Relaxed structures from a DFT study of In on Nb's site in LiNbO3 (R3c)

They can include metastable forms and reference structures, such as a clean host or a free molecule. Learned potentials proposed many of the starting structures, and made any amorphous part.

A periodic cell (InLi16Nb15O48, charge +1, net moment 1 μB), relaxed in HSE06:
80
Lattice="-5.1376 -8.8986 0 -10.2753 0 0 -5.1376 -2.9662 -9.2559" pbc="T T T"
Nb -18.004 -10.365 -8.578
Nb -15.385 -6.046 -8.593
Nb -10.244 -5.931 -8.562
Nb -12.907 -10.364 -8.522
O -9.38 -10.599 -7.766
O -14.486 -4.599 -7.815
O -14.56 -10.557 -7.652
O -17.373 -8.857 -7.661
O -14.383 -7.336 -7.676
O -9.229 -7.238 -7.682
O -11.881 -6.26 -7.676
O -6.98 -2.935 -7.745
O -11.882 -2.791 -7.688
O -6.705 -6.131 -7.635
O -9.727 -4.417 -7.622
O -12.155 -8.963 -7.55
Li -10.199 -8.859 -7.117
Li -12.662 -4.565 -7.14
Li -15.452 -8.885 -6.95
Li -7.86 -4.527 -6.911
In -5.273 -3.287 -6.725
Nb -12.842 -7.43 -6.219
Nb -7.705 -7.41 -6.228
Nb -10.34 -2.89 -6.241
O -13.467 -5.867 -5.363
O -8.417 -5.919 -5.379
O -11.495 -4.173 -5.383
O -16.098 -10.295 -5.334
O -13.851 -8.73 -5.329
O -8.721 -8.698 -5.314
O -11.213 -7.704 -5.31
O -16.353 -7.616 -5.327
O -6.271 -4.416 -5.322
O -8.761 -3.182 -5.325
O -4.079 -2.455 -5.085
O -5.199 -1.774 -5.061
Li -10.238 -5.841 -4.669
Li -5.148 -5.898 -4.646
Li -7.624 -10.221 -4.462
Li -7.924 -1.518 -4.5
Nb -7.629 -4.475 -3.972
Nb -15.405 -8.855 -3.91
Nb -10.191 -8.783 -3.824
Nb -12.777 -4.556 -3.835
O -11.868 -9.166 -3.108
O -9.38 -4.711 -3.069
O -4.219 -4.646 -3.1
O -7.079 -2.909 -3.085
O -6.744 -9.108 -2.996
O -14.764 -7.358 -3.019
O -11.837 -5.844 -3.008
O -6.723 -5.777 -2.984
O -12.259 -2.943 -3.048
O -9.277 -1.294 -3.044
O -9.539 -7.325 -2.949
O -4.104 -1.202 -2.896
Li -10.246 -2.972 -2.406
Li -5.111 -2.947 -2.366
Li -12.824 -7.483 -2.277
Li -7.632 -7.42 -2.266
Nb -10.19 -5.892 -1.587
Nb -5.151 -5.919 -1.606
Nb -7.687 -1.533 -1.623
Nb -2.556 -1.46 -1.541
O -13.429 -8.853 -0.805
O -8.676 -2.867 -0.802
O -8.357 -8.82 -0.727
O -11.248 -7.204 -0.743
O -6.142 -7.22 -0.707
O -13.774 -6.129 -0.742
O -8.602 -6.089 -0.651
O -10.935 -4.389 -0.743
O -5.754 -4.391 -0.737
O -3.544 -2.793 -0.678
O -11.171 -1.685 -0.713
O -6.066 -1.71 -0.712
Li -15.352 -8.87 -0.399
Li -10.318 -8.877 -0.042
Li -2.581 -4.468 -0.004
Li -7.639 -4.413 -0.023

A periodic cell (InLi16Nb15O48, net moment 2 μB), relaxed in HSE06:
80
Lattice="-5.1376 -8.8986 0 -10.2753 0 0 -5.1376 -2.9662 -9.2559" pbc="T T T"
Nb -17.987 -10.352 -8.555
Nb -10.257 -5.923 -8.566
Nb -12.872 -10.395 -8.544
Nb -15.398 -5.962 -8.543
O -6.831 -2.89 -7.766
O -14.526 -10.599 -7.668
O -9.354 -10.496 -7.72
O -17.339 -8.837 -7.665
O -14.393 -7.287 -7.662
O -9.239 -7.226 -7.69
O -11.89 -6.221 -7.68
O -14.636 -4.491 -7.729
O -9.683 -4.408 -7.655
O -11.891 -2.792 -7.659
O -12.186 -8.928 -7.615
O -6.749 -6.135 -7.648
Li -12.745 -4.56 -7.067
Li -15.434 -8.895 -6.954
Li -10.219 -8.812 -7.032
Li -7.77 -4.485 -6.925
In -5.182 -3.034 -6.44
Nb -12.863 -7.427 -6.233
Nb -7.714 -7.414 -6.222
Nb -10.309 -2.927 -6.237
O -8.747 -8.727 -5.374
O -13.454 -5.895 -5.368
O -8.389 -5.916 -5.358
O -11.379 -4.247 -5.38
O -16.064 -10.315 -5.349
O -13.87 -8.726 -5.343
O -11.209 -7.699 -5.343
O -16.361 -7.624 -5.329
O -6.236 -4.368 -5.265
O -8.719 -3.187 -5.332
O -11.122 -10.303 -5.247
O -13.679 -3.025 -5.207
Li -7.687 -10.254 -4.589
Li -10.226 -5.909 -4.599
Li -5.129 -5.88 -4.625
Li -7.834 -1.503 -4.564
Nb -7.618 -4.452 -3.953
Nb -15.414 -8.873 -3.916
Nb -10.265 -8.838 -3.864
Nb -12.773 -4.483 -3.861
O -4.19 -4.657 -3.081
O -4.142 -1.359 -3.115
O -11.879 -9.071 -2.968
O -6.784 -9.134 -3.047
O -14.78 -7.365 -3.033
O -9.58 -7.373 -3.007
O -11.812 -5.824 -3.035
O -6.713 -5.773 -2.98
O -9.348 -4.706 -3.048
O -12.161 -2.982 -2.961
O -7.087 -2.889 -3.042
O -9.269 -1.283 -3.037
Li -12.834 -7.422 -2.256
Li -7.675 -7.414 -2.288
Li -10.221 -2.987 -2.323
Li -5.138 -2.976 -2.348
Nb -10.221 -5.893 -1.605
Nb -5.147 -5.932 -1.604
Nb -7.706 -1.484 -1.595
Nb -2.552 -1.484 -1.602
O -8.369 -8.858 -0.776
O -13.766 -6.127 -0.75
O -13.479 -8.846 -0.737
O -11.259 -7.207 -0.726
O -6.132 -7.245 -0.721
O -8.611 -6.136 -0.697
O -10.9 -4.396 -0.719
O -5.76 -4.401 -0.738
O -8.706 -2.807 -0.75
O -3.577 -2.787 -0.729
O -11.213 -1.686 -0.711
O -6.076 -1.695 -0.703
Li -15.402 -8.892 -0.128
Li -10.301 -8.88 -0.026
Li -12.836 -4.442 0
Li -7.673 -4.446 -0.009

A periodic cell (InLi16Nb15O48, charge -1, net moment 1 μB), relaxed in HSE06:
80
Lattice="-5.1376 -8.8986 0 -10.2753 0 0 -5.1376 -2.9662 -9.2559" pbc="T T T"
Nb -17.963 -10.357 -8.555
Nb -12.871 -10.392 -8.552
Nb -15.406 -5.968 -8.545
Nb -10.274 -5.912 -8.539
O -14.657 -4.485 -7.753
O -14.506 -10.592 -7.666
O -9.336 -10.502 -7.717
O -17.331 -8.841 -7.661
O -14.4 -7.29 -7.664
O -9.251 -7.23 -7.677
O -9.637 -4.408 -7.655
O -11.84 -2.785 -7.672
O -6.776 -2.844 -7.746
O -12.187 -8.898 -7.647
O -11.893 -6.175 -7.647
O -6.753 -6.143 -7.636
Li -15.431 -8.919 -6.951
Li -10.237 -8.847 -7.037
Li -7.679 -4.456 -6.903
Li -12.803 -4.436 -6.92
In -5.106 -3.033 -6.37
Nb -12.865 -7.44 -6.233
Nb -7.735 -7.42 -6.215
Nb -10.28 -2.964 -6.217
O -8.743 -8.761 -5.37
O -11.208 -7.721 -5.354
O -11.24 -4.304 -5.363
O -16.064 -10.343 -5.338
O -13.874 -8.741 -5.346
O -16.371 -7.635 -5.324
O -13.468 -5.947 -5.336
O -8.397 -5.935 -5.335
O -6.244 -4.404 -5.295
O -13.626 -3.219 -5.288
O -8.658 -3.159 -5.33
O -11.119 -10.311 -5.234
Li -12.869 -1.506 -4.674
Li -10.28 -5.873 -4.58
Li -5.162 -5.923 -4.629
Li -7.841 -1.479 -4.577
Nb -15.436 -8.884 -3.91
Nb -10.271 -8.847 -3.859
Nb -12.881 -4.368 -3.944
Nb -7.61 -4.43 -3.949
O -11.796 -5.749 -3.072
O -4.168 -1.334 -3.064
O -11.894 -9.055 -2.961
O -6.791 -9.11 -3.029
O -14.789 -7.377 -3.03
O -9.585 -7.358 -3.022
O -6.714 -5.763 -2.977
O -9.327 -4.667 -3.041
O -4.207 -4.671 -3.024
O -12.183 -2.923 -2.98
O -7.051 -2.885 -3.039
O -9.271 -1.295 -3.039
Li -10.238 -2.985 -2.354
Li -7.705 -7.381 -2.274
Li -12.818 -7.341 -2.323
Li -5.135 -2.967 -2.303
Nb -10.28 -5.867 -1.659
Nb -5.143 -5.924 -1.592
Nb -7.714 -1.471 -1.589
Nb -2.556 -1.483 -1.594
O -8.373 -8.85 -0.758
O -8.703 -2.813 -0.757
O -13.486 -8.856 -0.716
O -11.286 -7.2 -0.747
O -6.142 -7.243 -0.728
O -13.769 -6.125 -0.736
O -8.655 -6.141 -0.72
O -10.917 -4.369 -0.728
O -5.771 -4.4 -0.714
O -3.583 -2.785 -0.723
O -11.225 -1.675 -0.698
O -6.081 -1.693 -0.693
Li -10.297 -8.854 -0.015
Li -5.139 -8.878 -0.016
Li -7.703 -4.471 -0.038
Li -2.569 -4.44 -0.008

A periodic cell (InLi16Nb15O48, charge -2), relaxed in HSE06:
80
Lattice="-5.1376 -8.8986 0 -10.2753 0 0 -5.1376 -2.9662 -9.2559" pbc="T T T"
Li -5.139 -2.966 -9.212
Nb -17.964 -10.364 -8.555
Nb -12.867 -10.37 -8.555
Nb -15.409 -5.958 -8.554
Nb -10.273 -5.93 -8.528
O -14.504 -10.584 -7.675
O -9.324 -10.511 -7.73
O -12.217 -8.852 -7.672
O -17.323 -8.845 -7.674
O -14.414 -7.272 -7.669
O -9.29 -7.254 -7.657
O -6.778 -6.157 -7.678
O -11.915 -6.133 -7.661
O -14.718 -4.465 -7.735
O -9.624 -4.417 -7.657
O -11.832 -2.788 -7.672
O -6.783 -2.815 -7.734
Li -15.413 -8.903 -6.962
Li -10.304 -8.94 -6.918
Li -7.651 -4.463 -6.926
Li -12.858 -4.412 -6.92
In -5.138 -2.967 -6.285
Nb -12.839 -7.4 -6.218
Nb -7.724 -7.417 -6.219
Nb -10.267 -2.978 -6.218
O -8.391 -5.933 -5.352
O -11.218 -4.301 -5.35
O -16.044 -10.343 -5.344
O -10.978 -10.171 -5.298
O -13.849 -8.724 -5.344
O -8.684 -8.744 -5.346
O -16.353 -7.63 -5.336
O -11.223 -7.564 -5.341
O -13.508 -5.905 -5.348
O -6.256 -4.425 -5.302
O -13.592 -3.202 -5.297
O -8.64 -3.144 -5.337
Li -12.828 -10.364 -4.655
Li -12.841 -1.502 -4.65
Li -10.274 -5.932 -4.587
Li -5.162 -5.924 -4.649
Nb -10.322 -8.975 -3.943
Nb -15.412 -8.896 -3.918
Nb -12.888 -4.369 -3.944
Nb -7.616 -4.445 -3.945
O -9.652 -7.379 -3.064
O -11.835 -5.744 -3.063
O -9.331 -4.679 -3.069
O -11.931 -9.088 -2.978
O -6.773 -9.114 -3.035
O -14.777 -7.381 -3.032
O -6.715 -5.785 -2.978
O -4.222 -4.655 -3.025
O -12.18 -2.925 -2.977
O -7.053 -2.918 -3.017
O -9.279 -1.309 -3.03
O -4.14 -1.333 -3.022
Li -12.817 -7.369 -2.328
Li -7.759 -7.413 -2.331
Li -10.248 -3.016 -2.332
Li -5.135 -2.968 -2.304
Nb -10.278 -5.935 -1.702
Nb -5.146 -5.936 -1.595
Nb -7.71 -1.474 -1.595
Nb -2.564 -1.482 -1.593
O -11.292 -7.228 -0.758
O -8.647 -6.166 -0.754
O -10.884 -4.405 -0.758
O -13.492 -8.869 -0.71
O -8.367 -8.859 -0.747
O -6.126 -7.25 -0.716
O -13.768 -6.127 -0.743
O -5.773 -4.41 -0.709
O -8.701 -2.812 -0.747
O -3.574 -2.795 -0.71
O -11.217 -1.679 -0.708
O -6.075 -1.694 -0.701
Li -10.292 -8.863 -0.026
Li -12.806 -4.452 -0.031
Li -7.725 -4.476 -0.03

A periodic cell (InLi16Nb15O48, charge -1, net moment 1 μB), relaxed in HSE06:
80
Lattice="-5.1376 -8.8986 0 -10.2753 0 0 -5.1376 -2.9662 -9.2559" pbc="T T T"
Nb -17.962 -10.362 -8.561
Nb -12.863 -10.391 -8.551
Nb -15.405 -5.965 -8.551
Nb -10.274 -5.906 -8.544
O -14.663 -4.48 -7.761
O -14.499 -10.589 -7.67
O -9.331 -10.51 -7.726
O -12.183 -8.89 -7.65
O -17.329 -8.847 -7.666
O -14.401 -7.283 -7.669
O -9.256 -7.231 -7.684
O -9.626 -4.41 -7.659
O -11.833 -2.787 -7.678
O -6.772 -2.841 -7.745
O -11.895 -6.165 -7.649
O -6.757 -6.149 -7.645
Li -10.226 -8.839 -7.1
Li -15.423 -8.915 -6.961
Li -7.672 -4.458 -6.919
Li -12.817 -4.428 -6.924
In -5.104 -3.039 -6.361
Nb -12.854 -7.436 -6.231
Nb -7.734 -7.42 -6.221
Nb -10.278 -2.969 -6.22
O -8.747 -8.762 -5.378
O -13.872 -8.735 -5.351
O -11.232 -4.307 -5.363
O -16.057 -10.345 -5.341
O -11.209 -7.692 -5.343
O -16.371 -7.635 -5.329
O -13.476 -5.942 -5.339
O -8.398 -5.944 -5.337
O -6.249 -4.417 -5.302
O -13.61 -3.22 -5.297
O -8.659 -3.164 -5.332
O -11.124 -10.298 -5.235
Li -12.865 -1.505 -4.677
Li -10.287 -5.896 -4.599
Li -5.154 -5.926 -4.644
Li -7.845 -1.483 -4.604
Nb -15.433 -8.882 -3.915
Nb -10.264 -8.845 -3.867
Nb -12.875 -4.371 -3.941
Nb -7.612 -4.438 -3.949
O -11.8 -5.752 -3.072
O -4.165 -1.332 -3.067
O -11.889 -9.06 -2.971
O -6.788 -9.11 -3.034
O -14.783 -7.378 -3.035
O -9.579 -7.365 -3.02
O -6.714 -5.771 -2.977
O -9.327 -4.674 -3.046
O -4.207 -4.667 -3.027
O -12.18 -2.92 -2.98
O -7.048 -2.894 -3.038
O -9.27 -1.294 -3.039
Li -10.239 -2.987 -2.358
Li -12.814 -7.35 -2.326
Li -7.701 -7.386 -2.274
Li -5.13 -2.966 -2.312
Nb -10.279 -5.869 -1.656
Nb -5.142 -5.925 -1.598
Nb -7.711 -1.472 -1.6
Nb -2.554 -1.482 -1.6
O -8.369 -8.848 -0.76
O -11.283 -7.206 -0.756
O -8.703 -2.811 -0.757
O -13.482 -8.859 -0.722
O -6.135 -7.243 -0.726
O -13.769 -6.124 -0.735
O -8.654 -6.139 -0.722
O -10.921 -4.375 -0.737
O -5.77 -4.403 -0.714
O -3.58 -2.784 -0.728
O -11.222 -1.676 -0.7
O -6.078 -1.691 -0.697
Li -10.292 -8.851 -0.031
Li -5.135 -8.883 -0.002
Li -7.703 -4.469 -0.034
Li -2.568 -4.438 -0.016

A periodic cell (InLi16Nb15O48, charge -3, net moment 1 μB), relaxed in HSE06:
80
Lattice="-5.1376 -8.8986 0 -10.2753 0 0 -5.1376 -2.9662 -9.2559" pbc="T T T"
Li -10.282 -11.845 -9.211
Nb -12.86 -10.408 -8.594
Nb -10.258 -5.968 -8.584
Nb -15.411 -5.95 -8.553
Nb -17.963 -10.357 -8.55
O -14.508 -10.573 -7.654
O -9.326 -10.506 -7.725
O -17.314 -8.846 -7.664
O -14.429 -7.265 -7.667
O -9.278 -7.267 -7.654
O -6.782 -6.151 -7.675
O -14.714 -4.462 -7.728
O -11.846 -2.787 -7.669
O -6.777 -2.832 -7.723
O -12.258 -8.864 -7.632
O -11.922 -6.122 -7.642
O -9.663 -4.424 -7.614
Li -15.398 -8.905 -6.956
Li -10.322 -8.947 -6.931
Li -7.663 -4.471 -6.93
Li -12.847 -4.415 -6.925
Nb -12.797 -7.385 -6.27
Nb -10.232 -2.989 -6.259
In -5.146 -2.968 -6.277
Nb -7.735 -7.416 -6.216
O -16.045 -10.342 -5.333
O -10.987 -10.168 -5.294
O -13.86 -8.665 -5.301
O -8.682 -8.75 -5.338
O -16.365 -7.621 -5.336
O -11.206 -7.562 -5.339
O -13.509 -5.891 -5.332
O -8.399 -5.931 -5.347
O -6.254 -4.436 -5.295
O -11.224 -4.255 -5.301
O -13.608 -3.182 -5.291
O -8.623 -3.139 -5.33
Li -12.839 -10.339 -4.678
Li -15.429 -5.944 -4.658
Li -12.826 -1.504 -4.656
Li -10.278 -5.913 -4.585
Nb -15.395 -8.932 -3.97
Nb -12.891 -4.405 -3.991
Nb -10.327 -8.967 -3.938
Nb -7.616 -4.438 -3.936
O -9.648 -7.376 -3.059
O -11.834 -5.755 -3.054
O -9.336 -4.672 -3.065
O -11.936 -9.08 -2.974
O -6.78 -9.107 -3.019
O -14.82 -7.394 -2.983
O -6.733 -5.782 -2.97
O -4.23 -4.644 -3.001
O -7.041 -2.92 -3.007
O -9.269 -1.325 -3.028
O -4.156 -1.324 -3.017
O -12.224 -2.944 -2.941
Li -12.834 -7.372 -2.334
Li -7.753 -7.418 -2.323
Li -10.27 -3.025 -2.344
Li -5.119 -2.966 -2.294
Nb -10.286 -5.935 -1.695
Nb -5.11 -5.942 -1.641
Nb -7.721 -1.474 -1.593
Nb -2.52 -1.468 -1.647
O -8.66 -6.15 -0.752
O -10.896 -4.404 -0.754
O -13.501 -8.87 -0.704
O -8.37 -8.844 -0.73
O -11.288 -7.237 -0.75
O -6.137 -7.201 -0.663
O -13.751 -6.126 -0.737
O -5.776 -4.405 -0.688
O -8.697 -2.821 -0.739
O -3.586 -2.735 -0.667
O -11.197 -1.678 -0.707
O -6.088 -1.683 -0.701
Li -10.279 -8.879 -0.025
Li -7.71 -4.49 -0.029
Li -12.814 -4.428 -0.04

A periodic cell (InLi16Nb15O48, charge +4, net moment 2 μB), relaxed in DD-RSH-CAM:
80
Lattice="-5.1376 -8.8986 0 -10.2753 0 0 -5.1376 -2.9662 -9.2559" pbc="T T T"
Nb -15.385 -5.984 -8.566
Nb -10.252 -5.945 -8.569
Nb -17.961 -10.371 -8.543
Nb -12.901 -10.377 -8.54
O -6.989 -2.972 -7.774
O -14.543 -10.624 -7.685
O -9.334 -10.521 -7.683
O -14.385 -7.332 -7.658
O -9.194 -7.188 -7.668
O -11.889 -6.283 -7.723
O -14.521 -4.579 -7.731
O -17.372 -8.838 -7.637
O -6.665 -6.1 -7.599
O -9.772 -4.428 -7.631
O -11.897 -2.782 -7.633
O -12.178 -9.014 -7.528
Li -10.213 -8.814 -7.392
Li -12.651 -4.558 -7.182
Li -7.94 -4.521 -7.052
Li -15.466 -8.953 -6.974
In -5.264 -3.115 -6.788
Nb -12.977 -7.392 -6.314
Nb -10.308 -2.913 -6.251
Nb -7.661 -7.421 -6.23
O -16.006 -10.285 -5.364
O -11.2 -7.468 -5.367
O -13.45 -5.869 -5.356
O -8.255 -5.837 -5.381
O -11.466 -4.165 -5.352
O -13.808 -8.696 -5.307
O -8.727 -8.644 -5.267
O -16.347 -7.649 -5.321
O -8.735 -3.251 -5.34
O -6.018 -4.371 -5.244
Li -10.21 -5.657 -4.987
O -5.3 -1.722 -5.027
Li -17.719 -10.11 -4.581
Li -15.349 -5.977 -4.538
Li -7.934 -1.583 -4.506
O -4.46 -2.22 -4.182
Nb -10.386 -8.45 -4.046
Nb -15.372 -8.888 -3.919
Nb -7.773 -4.521 -3.86
Nb -12.756 -4.617 -3.818
O -4.255 -1.371 -3.214
O -11.819 -9.104 -3.113
O -4.194 -4.728 -3.088
O -12.345 -2.94 -3.084
O -7.085 -2.943 -3.115
O -6.738 -9.209 -3.046
O -14.806 -7.391 -3.001
O -6.74 -5.76 -2.972
O -9.395 -4.681 -3.017
O -9.223 -1.284 -3.043
O -9.578 -7.308 -2.945
O -11.829 -5.851 -2.935
Li -10.165 -2.96 -2.358
Li -7.639 -7.509 -2.291
Li -12.877 -7.48 -2.211
Li -5.27 -3.207 -2.163
Nb -5.14 -5.98 -1.593
Nb -7.656 -1.515 -1.628
Nb -10.237 -5.922 -1.503
Nb -2.454 -1.552 -1.547
O -8.356 -8.923 -0.87
O -13.386 -8.869 -0.773
O -8.666 -2.808 -0.785
O -6.03 -1.765 -0.767
O -6.154 -7.26 -0.705
O -11.248 -7.214 -0.665
O -13.792 -6.189 -0.716
O -10.899 -4.393 -0.695
O -5.723 -4.44 -0.724
O -3.544 -2.802 -0.721
O -11.129 -1.708 -0.692
O -8.617 -6.133 -0.647
Li -15.322 -8.873 -0.545
Li -7.621 -4.398 -0.119
Li -5.128 -0.041 -0.084
Li -2.611 -4.49 -0.016

A periodic cell (InLi16Nb15O48, charge +3, net moment 1 μB), relaxed in DD-RSH-CAM:
80
Lattice="-5.1376 -8.8986 0 -10.2753 0 0 -5.1376 -2.9662 -9.2559" pbc="T T T"
Nb -17.962 -10.39 -8.555
Nb -15.403 -5.992 -8.579
Nb -10.237 -5.939 -8.562
Nb -12.88 -10.37 -8.534
O -6.946 -2.951 -7.8
O -14.526 -10.618 -7.687
O -9.319 -10.63 -7.658
O -14.39 -7.335 -7.664
O -9.213 -7.229 -7.697
O -11.894 -6.272 -7.733
O -14.556 -4.592 -7.735
O -11.846 -2.801 -7.689
O -17.383 -8.877 -7.641
O -6.696 -6.161 -7.636
O -9.724 -4.454 -7.615
O -12.162 -9.012 -7.509
Li -10.17 -8.883 -7.366
Li -12.658 -4.545 -7.199
Li -15.48 -8.951 -6.984
Li -7.855 -4.519 -6.935
In -5.299 -3.194 -6.669
Nb -12.977 -7.373 -6.323
Nb -10.305 -2.913 -6.264
Nb -7.699 -7.417 -6.233
O -16.006 -10.287 -5.376
O -11.226 -7.433 -5.352
O -8.348 -5.915 -5.38
O -13.483 -5.843 -5.381
O -11.482 -4.149 -5.369
O -13.814 -8.676 -5.315
O -8.769 -8.697 -5.313
O -16.378 -7.659 -5.32
O -6.199 -4.351 -5.264
O -8.754 -3.239 -5.331
O -5.352 -1.693 -4.972
Li -10.164 -5.576 -4.8
Li -17.732 -10.102 -4.589
Li -5.166 -5.889 -4.619
Li -7.934 -1.552 -4.5
Nb -10.388 -8.437 -4.064
O -4.554 -2.22 -4.106
Nb -7.6 -4.489 -3.955
Nb -15.373 -8.871 -3.919
Nb -12.766 -4.614 -3.836
O -4.244 -1.332 -3.193
O -6.745 -9.201 -3.051
O -11.823 -9.099 -3.124
O -9.34 -4.739 -3.064
O -4.177 -4.735 -3.062
O -12.35 -2.934 -3.105
O -7.098 -2.923 -3.055
O -9.231 -1.283 -3.057
O -14.786 -7.398 -2.996
O -11.81 -5.843 -2.98
O -6.696 -5.782 -2.986
O -9.552 -7.351 -2.937
Li -10.113 -3.016 -2.461
Li -7.628 -7.497 -2.298
Li -12.834 -7.47 -2.198
Li -5.249 -3.202 -2.147
Nb -5.139 -5.984 -1.599
Nb -10.182 -5.883 -1.559
Nb -7.664 -1.519 -1.622
Nb -2.45 -1.541 -1.553
O -8.351 -8.924 -0.864
O -13.394 -8.861 -0.78
O -8.668 -2.802 -0.77
O -6.039 -1.755 -0.75
O -6.148 -7.259 -0.697
O -11.244 -7.175 -0.71
O -13.798 -6.197 -0.697
O -8.596 -6.122 -0.652
O -10.882 -4.378 -0.733
O -5.721 -4.441 -0.737
O -3.551 -2.8 -0.736
O -11.14 -1.698 -0.681
Li -15.323 -8.866 -0.357
Li -10.281 -8.891 -0.117
Li -7.611 -4.387 -0.137
Li -12.87 -4.507 -0.015

A periodic cell (InLi16Nb15O48, charge +2), relaxed in DD-RSH-CAM:
80
Lattice="-5.1376 -8.8986 0 -10.2753 0 0 -5.1376 -2.9662 -9.2559" pbc="T T T"
Li -12.808 -7.504 -9.253
Li -10.218 -2.992 -9.237
Nb -17.721 -10.312 -8.671
Nb -15.317 -5.992 -8.587
Nb -12.91 -10.407 -8.508
Nb -10.301 -5.873 -8.531
Li -10.376 -8.714 -8.03
O -14.64 -4.484 -7.822
O -17.313 -8.83 -7.684
O -12.285 -8.845 -7.68
O -9.201 -7.191 -7.719
O -14.504 -10.619 -7.614
O -14.428 -7.249 -7.606
O -11.851 -6.206 -7.579
O -6.736 -6.065 -7.572
O -9.659 -4.392 -7.643
O -11.837 -2.772 -7.636
O -6.732 -2.739 -7.588
O -9.237 -10.424 -7.329
Li -15.401 -8.927 -6.884
Li -12.779 -4.476 -6.901
Li -7.754 -4.309 -6.928
O -9.76 -9.524 -6.383
Nb -7.642 -7.232 -6.396
In -5.093 -3.232 -6.364
Nb -12.84 -7.485 -6.174
Nb -10.321 -2.99 -6.188
O -8.801 -8.983 -5.531
O -16.043 -10.379 -5.278
O -13.893 -8.751 -5.316
O -16.455 -7.713 -5.331
O -13.44 -5.983 -5.295
O -8.421 -6.026 -5.284
O -11.275 -4.304 -5.323
O -8.685 -3.238 -5.307
O -11.24 -7.787 -5.222
O -6.258 -4.461 -5.229
O -13.694 -3.286 -5.219
Li -15.4 -5.997 -4.608
Li -10.321 -5.862 -4.639
Li -12.874 -1.631 -4.608
Li -8.1 -1.559 -4.471
Nb -15.511 -8.892 -3.903
Nb -12.896 -4.417 -3.902
Nb -7.605 -4.442 -3.928
Nb -10.3 -8.764 -3.75
O -7.113 -2.893 -3.05
O -4.208 -1.31 -3.112
O -11.916 -9.117 -2.951
O -6.831 -9.126 -3.008
O -14.86 -7.381 -3.035
O -11.798 -5.775 -3.005
O -9.366 -4.68 -2.994
O -4.194 -4.723 -2.951
O -12.238 -2.936 -2.974
O -9.304 -1.259 -2.983
O -9.569 -7.379 -2.928
O -6.757 -5.75 -2.892
Li -12.886 -7.336 -2.445
Li -10.307 -2.906 -2.411
Li -5.127 -2.944 -2.328
Li -7.705 -7.403 -2.191
Nb -10.232 -5.75 -1.676
Nb -5.172 -5.962 -1.602
Nb -7.758 -1.46 -1.553
Nb -2.579 -1.494 -1.586
O -3.646 -2.757 -0.751
O -8.331 -8.857 -0.694
O -11.259 -7.242 -0.699
O -8.701 -6.159 -0.685
O -10.965 -4.393 -0.672
O -8.737 -2.846 -0.746
O -11.267 -1.715 -0.699
O -6.133 -1.744 -0.678
O -13.497 -8.894 -0.618
O -6.128 -7.239 -0.63
O -13.834 -6.223 -0.632
O -5.735 -4.5 -0.587
Li -2.686 -4.433 -0.173
Li -10.347 -0.058 -0.15

A periodic cell (InLi16Nb15O48, charge +1, net moment 1 μB), relaxed in DD-RSH-CAM:
80
Lattice="-5.1376 -8.8986 0 -10.2753 0 0 -5.1376 -2.9662 -9.2559" pbc="T T T"
Nb -18 -10.364 -8.582
Nb -15.385 -6.047 -8.582
Nb -10.248 -5.931 -8.556
Nb -12.917 -10.372 -8.521
O -9.368 -10.607 -7.779
O -14.515 -4.607 -7.792
O -17.397 -8.861 -7.656
O -14.377 -7.318 -7.668
O -9.227 -7.223 -7.679
O -11.872 -6.271 -7.672
O -6.977 -2.918 -7.741
O -11.882 -2.776 -7.689
O -14.556 -10.576 -7.647
O -12.175 -8.966 -7.559
O -6.698 -6.151 -7.634
O -9.75 -4.422 -7.622
Li -10.203 -8.854 -7.152
Li -12.67 -4.574 -7.158
Li -15.45 -8.886 -6.956
Li -7.871 -4.518 -6.912
In -5.282 -3.268 -6.722
Nb -12.833 -7.441 -6.213
Nb -7.705 -7.41 -6.223
Nb -10.352 -2.895 -6.241
O -8.394 -5.916 -5.376
O -11.513 -4.151 -5.379
O -16.083 -10.3 -5.335
O -13.86 -8.718 -5.328
O -8.721 -8.667 -5.3
O -11.221 -7.734 -5.307
O -16.364 -7.631 -5.325
O -13.433 -5.888 -5.35
O -6.278 -4.389 -5.317
O -8.787 -3.203 -5.324
O -4.081 -2.433 -5.106
O -5.191 -1.759 -5.086
Li -5.149 -5.887 -4.652
Li -10.205 -5.842 -4.66
Li -7.62 -10.213 -4.456
Li -7.957 -1.523 -4.487
Nb -7.63 -4.471 -3.976
Nb -15.405 -8.852 -3.915
Nb -10.191 -8.784 -3.815
Nb -12.762 -4.56 -3.829
O -11.847 -9.18 -3.098
O -9.365 -4.73 -3.062
O -4.2 -4.664 -3.106
O -7.108 -2.914 -3.084
O -9.265 -1.275 -3.051
O -6.73 -9.129 -3.002
O -14.789 -7.365 -3.015
O -11.821 -5.832 -3
O -6.714 -5.751 -2.988
O -12.274 -2.958 -3.034
O -9.554 -7.332 -2.944
O -4.091 -1.191 -2.908
Li -10.234 -2.971 -2.403
Li -5.107 -2.952 -2.369
Li -12.824 -7.484 -2.268
Li -7.623 -7.419 -2.273
Nb -10.187 -5.894 -1.585
Nb -5.149 -5.921 -1.607
Nb -7.684 -1.53 -1.625
Nb -2.556 -1.459 -1.544
O -13.414 -8.858 -0.809
O -8.679 -2.841 -0.795
O -8.337 -8.826 -0.733
O -11.252 -7.186 -0.739
O -6.143 -7.205 -0.715
O -13.783 -6.145 -0.746
O -8.61 -6.108 -0.652
O -10.904 -4.393 -0.735
O -5.732 -4.397 -0.733
O -3.555 -2.77 -0.674
O -11.186 -1.694 -0.714
O -6.079 -1.729 -0.71
Li -15.35 -8.87 -0.429
Li -10.324 -8.877 -0.046
Li -2.585 -4.468 -0.005
Li -7.638 -4.411 -0.028
